Relaxed structures: UBiTe

One point defect at a time was put into UBiTe: U-on-Bi antisite; U vacancy; H interstitial. The perfect cell has 24 atoms. In each cell the atoms and the lattice relaxed.

UBiTe (P4/nmm), spin-polarized, relaxed in r2SCAN:
{"group": "P4/nmm", "origin": 2, "cell": {"a": 4.451, "c": 9.461}, "sites": [["Bi", "2a", 0.25, 0.75, 0], ["Te", "2c", 0.25, 0.25, 0.6283], ["U", "2c", 0.25, 0.25, 0.2819]]}

A neutral U-on-Bi antisite in UBiTe (P4/nmm), 24-atom cell, spin-polarized, relaxed in PBEsol:
{"group": "Imm2", "cell": {"a": 8.571, "b": 8.718, "c": 17.804}, "sites": [["Bi", "2a", 0, 0, 0.0023], ["Bi", "2a", 0, 0, 0.5001], ["Bi", "2b", 0, 0.5, 0.5021], ["Bi", "8e", 0.24, 0.2613, 0.0044], ["Te", "4c", 0.2478, 0.5, 0.1822], ["Te", "4c", 0.2493, 0, 0.1834], ["Te", "4d", 0, 0.2382, 0.8198], ["Te", "4d", 0, 0.2425, 0.3206], ["U", "2b", 0, 0.5, 0.9385], ["U", "4c", 0.2352, 0.5, 0.8605], ["U", "4c", 0.2424, 0.5, 0.3597], ["U", "4d", 0, 0.2507, 0.1447], ["U", "4d", 0, 0.2507, 0.6447]]}

A neutral U vacancy in UBiTe (P4/nmm), 24-atom cell, spin-polarized, relaxed in PBEsol:
{"group": "I4mm", "cell": {"a": 8.673, "c": 17.732}, "sites": [["Bi", "8d", 0, 0.2498, 0.002], ["Bi", "8d", 0, 0.2512, 0.4987], ["Te", "2a", 0, 0, 0.318], ["Te", "2a", 0, 0, 0.8207], ["Te", "4b", 0, 0.5, 0.3191], ["Te", "8c", 0.2492, 0.2492, 0.6806], ["U", "2a", 0, 0, 0.6449], ["U", "4b", 0, 0.5, 0.1439], ["U", "8c", 0.2493, 0.2493, 0.3555]]}

A neutral U vacancy in UBiTe (P4/nmm), 24-atom cell, spin-polarized, relaxed in r2SCAN:
{"group": "I4mm", "cell": {"a": 8.853, "c": 18.706}, "sites": [["Bi", "8d", 0, 0.2499, 0.0006], ["Bi", "8d", 0, 0.2511, 0.499], ["Te", "2a", 0, 0, 0.3174], ["Te", "2a", 0, 0, 0.8176], ["Te", "4b", 0, 0.5, 0.3147], ["Te", "8c", 0.2461, 0.2461, 0.6841], ["U", "2a", 0, 0, 0.6444], ["U", "4b", 0, 0.5, 0.1426], ["U", "8c", 0.2497, 0.2497, 0.357]]}

A neutral H interstitial in UBiTe (P4/nmm), 24-atom cell, spin-polarized, relaxed in PBEsol:
25
Lattice="0 8.9234 0 -8.51 0 0 4.255 4.4617 8.908" pbc="T T T"
Bi -6.386 2.247 0.013
Bi -2.131 2.247 -0.001
Bi -2.131 6.708 0.015
U -6.386 4.5 2.512
U -2.131 4.471 2.53
U -6.386 8.917 2.512
U -2.131 8.946 2.53
Te -4.285 2.247 3.197
Te 0.024 2.247 3.197
Te -4.242 6.708 3.201
Te -0.02 6.708 3.201
Te 2.124 4.665 5.646
Te 2.124 8.751 5.646
Te -2.131 4.409 5.659
Te -2.131 9.008 5.659
H 2.124 11.17 5.691
U -4.181 6.708 6.346
U -0.08 6.708 6.346
U -4.421 11.17 6.307
U 0.159 11.17 6.307
Bi -4.26 4.476 8.866
Bi -0.002 4.476 8.866
Bi -4.26 8.941 8.866
Bi -0.002 8.941 8.866
Bi -2.131 11.17 8.858
